Relaxed structures: ScGaN2

In strained ScGaN2, one Ga atom in 7 was replaced by Al or Zn. All runs used one cell of 28 atoms, in which the atoms and the lattice normal to the strained plane relaxed.

Al substituting for Ga in ScGaN2 (R-3m), under +1% of biaxial strain in the (0001) plane ({111} on the underlying cubic axes), 1 in 7, relaxed in PBE (VASP):
{"group": "R-3", "cell": {"a": 8.396, "c": 14.843}, "sites": [["Al", "3a", 0, 0, 0], ["Ga", "18f", 0.0495, 0.8092, 0.6664], ["N", "6c", 0, 0, 0.2536], ["N", "18f", 0.046, 0.8143, 0.9204], ["N", "18f", 0.048, 0.8092, 0.414], ["Sc", "3b", 0, 0, 0.5], ["Sc", "18f", 0.0468, 0.809, 0.1674]]}

Zn substituting for Ga in ScGaN2 (R-3m), under +1% of biaxial strain in the (0001) plane ({111} on the underlying cubic axes), 1 in 7, relaxed in PBE (VASP):
{"group": "R-3", "cell": {"a": 8.396, "c": 14.871}, "sites": [["Ga", "18f", 0.0472, 0.8087, 0.6672], ["N", "6c", 0, 0, 0.2517], ["N", "18f", 0.0469, 0.8099, 0.4136], ["N", "18f", 0.0499, 0.8037, 0.918], ["Sc", "3b", 0, 0, 0.5], ["Sc", "18f", 0.0481, 0.8115, 0.1641], ["Zn", "3a", 0, 0, 0]]}
